VMo4Sn (Cmmm)

This crystal was modelled from Ta5Sn (Cmmm) by replacing Ta by Mo, then replacing 20% of the Mo by V in an ordered pattern.

Structure relaxed by r2SCAN in the program VASP. Relaxed separately: PBEsol (VASP) and the machine-learned potential MACE-MPA-0.

Computing times, on virtual CPUs of a shared Intel Xeon server
Method | k-points | One run
r2SCAN (VASP) | 9×9×12 | 3.8 min on 8 CPUs
PBEsol (VASP) | 9×9×12 | 2.9 min on 4 CPUs
mBEEF (VASP) | 9×9×12 | 8.9 min on 4 CPUs
MACE-MPA-0 | n/a | under 1 s on 1 CPU
One run is the wall time to compute the 6-atom cell from scratch, at fixed geometry with those k-points, plus any analysis of its bands, orbitals and charges, which differs between methods.

The density of states is a broadened average over interpolated bands, and can be 20% or more from the value at the Fermi level itself.

The crystal is orthorhombic (Cmmm). Its primitive cell in JSON:
{"lattice_angstrom": [[2.2146, -6.6121, 0.0], [2.2146, 6.6121, 0.0], [0.0, 0.0, 3.2772]], "species": ["Sn", "V", "Mo", "Mo", "Mo", "Mo"], "fractional": [[0.5, 0.5, 0.5], [0.0, 0.0, 0.0], [0.6727, 0.3273, 0.0], [0.3273, 0.6727, 0.0], [0.8377, 0.1623, 0.5], [0.1623, 0.8377, 0.5]]}

At 0 K, MACE-MPA-0 finds no imaginary vibration in a supercell of 24 atoms. In r2SCAN it is unstable against its elements.

Formation energy (eV/atom): r2SCAN gives 0.091, PBEsol gives 0.072, MACE-MPA-0 gives 0.087
Volume per atom (Å³): r2SCAN gives 16.00, PBEsol gives 15.65, MACE-MPA-0 gives 16.18
Bulk modulus (GPa): MACE-MPA-0 gives 198
Density of states within 0.4 eV of E_F (states/eV per atom): r2SCAN gives 0.86, PBEsol gives 0.93

It has no band gap in r2SCAN, and the states at the Fermi level are mainly Mo d and V d.